Relaxed structures: Ni6PtGe4

Shear strain was applied to Ni6PtGe4 between [11-20] and [0001]. The strain is the decrease of the right angle between them, in hundredths of a radian. Indices refer to the conventional cell of the ordered crystal (P3m1). Only the atoms relaxed in the strained cells.

Ni6PtGe4 (P3m1), +1.5% shear strain between [11-20] and [0001], relaxed in r2SCAN (VASP):
11
Lattice="1.9652 0.0153 3.4038 1.9652 0.0153 -3.4038 0.078 10.7783 0" pbc="T T T"
Pt 1.997 2.347 -1.136
Ge 2.007 5.696 -1.134
Ni 2.012 8.154 -1.133
Ge 2.047 10.611 -1.138
Ni 0.037 0.928 -0.002
Ni 3.959 4.161 0
Ni 3.975 6.823 0.001
Ni 3.966 9.364 0.002
Ge 1.994 3.135 1.134
Ni 2.007 5.494 1.136
Ge 2.013 8.155 1.136

Ni6PtGe4 (P3m1), +1.5% shear strain between [11-20] and [0001], relaxed in PBEsol (VASP):
11
Lattice="1.9783 0.0148 3.4265 1.9783 0.0148 -3.4265 0.0785 10.474 0" pbc="T T T"
Pt 2.016 2.339 -1.142
Ge 2.022 5.445 -1.142
Ni 2.022 7.902 -1.141
Ge 2.055 10.322 -1.145
Ni 0.043 0.986 0
Ni 0.03 3.983 0
Ni 4.002 6.606 0.001
Ni 3.987 9.11 0.001
Ge 2.012 2.996 1.142
Ni 2.022 5.36 1.143
Ge 2.022 7.958 1.143

Ni6PtGe4 (P3m1), +3% shear strain between [11-20] and [0001], relaxed in r2SCAN (VASP):
11
Lattice="1.9652 0.0305 3.4038 1.9652 0.0305 -3.4038 0.156 10.7783 0" pbc="T T T"
Pt 2.029 2.363 -1.137
Ge 2.049 5.711 -1.132
Ni 2.06 8.168 -1.131
Ge 2.13 10.627 -1.145
Ni 0.072 0.928 -0.003
Ni 3.986 4.19 -0.002
Ni 4.02 6.853 0.003
Ni 4.004 9.394 0.006
Ge 2.022 3.151 1.132
Ni 2.05 5.51 1.137
Ge 2.061 8.172 1.138

Ni6PtGe4 (P3m1), +3% shear strain between [11-20] and [0001], relaxed in PBEsol (VASP):
11
Lattice="1.9783 0.0297 3.4265 1.9783 0.0297 -3.4265 0.1571 10.474 0" pbc="T T T"
Ge 2.132 10.337 -1.153
Pt 2.046 2.354 -1.143
Ge 2.065 5.46 -1.139
Ni 2.073 7.916 -1.141
Ni 0.076 0.986 0
Ni 4.012 4.041 -0.001
Ni 4.049 6.635 0.003
Ni 4.03 9.139 0.002
Ge 2.039 3.012 1.141
Ni 2.065 5.375 1.146
Ge 2.074 7.974 1.144

Ni6PtGe4 (P3m1), +4.5% shear strain between [11-20] and [0001], relaxed in r2SCAN (VASP):
11
Lattice="1.9652 0.0458 3.4038 1.9652 0.0458 -3.4038 0.234 10.7783 0" pbc="T T T"
Ge 2.212 10.644 -1.154
Pt 2.059 2.379 -1.14
Ge 2.092 5.727 -1.129
Ni 2.11 8.182 -1.129
Ni 0.103 0.927 -0.006
Ni 4.012 4.218 -0.004
Ni 4.065 6.882 0.006
Ni 4.045 9.423 0.01
Ge 2.049 3.167 1.13
Ni 2.093 5.526 1.141
Ge 2.111 8.191 1.141

Ni6PtGe4 (P3m1), +4.5% shear strain between [11-20] and [0001], relaxed in PBEsol (VASP):
11
Lattice="1.9783 0.0445 3.4265 1.9783 0.0445 -3.4265 0.2356 10.474 0" pbc="T T T"
Ge 2.208 10.351 -1.164
Pt 2.075 2.368 -1.143
Ge 2.108 5.475 -1.136
Ni 2.127 7.93 -1.141
Ni 0.107 0.987 0.001
Ni 4.036 4.069 -0.001
Ni 4.097 6.665 0.005
Ni 4.074 9.169 0.003
Ge 2.065 3.027 1.142
Ni 2.108 5.391 1.15
Ge 2.127 7.99 1.144
